Relaxed structures: Mg3Zn2O5

In Mg3Zn2O5, one Mg atom in 15 (site 1 of 2) was replaced by Li or Bi. All runs used one cell of 50 atoms, in which the atoms and the lattice relaxed.

Bi substituting for Mg (site 1 of 2) in Mg3Zn2O5 (I4/mmm), 1 in 15, relaxed in PBEsol:
{"group": "I4", "cell": {"a": 6.758, "c": 21.828}, "sites": [["Bi", "2a", 0, 0, 0.2949], ["Mg", "2a", 0, 0, 0.5007], ["Mg", "2a", 0, 0, 0.9019], ["Mg", "8c", 0.0976, 0.7059, 0.8022], ["Mg", "8c", 0.101, 0.699, 0.9996], ["Mg", "8c", 0.1017, 0.6949, 0.4033], ["O", "2a", 0, 0, 0.1865], ["O", "2a", 0, 0, 0.4038], ["O", "2a", 0, 0, 0.5995], ["O", "2a", 0, 0, 0.804], ["O", "2a", 0, 0, 0.9995], ["O", "8c", 0.1003, 0.7004, 0.4988], ["O", "8c", 0.1022, 0.7013, 0.9031], ["O", "8c", 0.1023, 0.6939, 0.0963], ["O", "8c", 0.1075, 0.6824, 0.3082], ["O", "8c", 0.1088, 0.6977, 0.7035], ["Zn", "2a", 0, 0, 0.0943], ["Zn", "2a", 0, 0, 0.6999], ["Zn", "8c", 0.1018, 0.702, 0.5968], ["Zn", "8c", 0.1029, 0.6908, 0.1919]]}
